Computed properties of Ba2Au3Si (Pmm2)

Ba2Au3Si was modelled from Ba2Au3Ge (Pmm2) by replacing Ge by Si.

The DFT code relaxed the cell in PBEsol, with the DFT code's soft PAW datasets, plane waves to 420 eV, Gaussian smearing of 0.1 eV. A copy was also relaxed with the hybrid HSE06, the machine-learned potential PET-MAD-S 1.6 and r2SCAN.

Computing times, on virtual CPUs of a shared AMD EPYC server
Method | k-points | One run
PBEsol | 8×7×4 | 77 s on 1 CPU
r2SCAN | 8×7×4 | 60 s on 1 CPU
HSE06 | 7×6×3 | 2.3 min on 2 CPUs
PET-MAD-S 1.6 | n/a | under 1 s on 1 CPU
One run is the wall time to compute the 6-atom cell from scratch, at fixed geometry with those k-points, plus any analysis of its bands, orbitals and charges, which differs between methods.

HSE06 tends to make a metal's bands too wide and its moments too large, so a GGA is often nearer to measurement. The density of states is a broadened average over interpolated bands, and can be 20% or more from the value at the Fermi level itself.

Orthorhombic, Pmm2 (No. 25), with a = 4.485 Å, b = 4.547 Å, c = 7.866 Å
Si 1d (1/2, 1/2, 0.809)
Ba 1a (0, 0, 0.003), 1b (0, 1/2, 0.491)
Au 1c (1/2, 0, 0.334), 1c (1/2, 0, 0.692), 1d (1/2, 1/2, 0.125)

At 0 K, PBEsol finds no imaginary vibration at the zone centre.

Property | PBEsol | HSE06 | PET-MAD-S 1.6 | r2SCAN
Formation energy (eV/atom) | −0.632 | −0.622 | −0.752 | −0.721
Volume per atom (Å³) | 26.74 | 28.24 | 27.86 | 27.90
Bulk modulus (GPa) | 56 | n/a | 54 | 54
Density of states at E_F (states/eV per atom) | 0.58 | 0.44 | n/a | 0.52
Shear modulus (GPa) | 20 | n/a | 24 | 21
Debye temperature from elasticity (K) | 163 | n/a | 180 | 168
Highest phonon at Γ (cm⁻¹) | 320 | 313 | 313 | 313

It has no band gap in PBEsol. It has none in HSE06 either.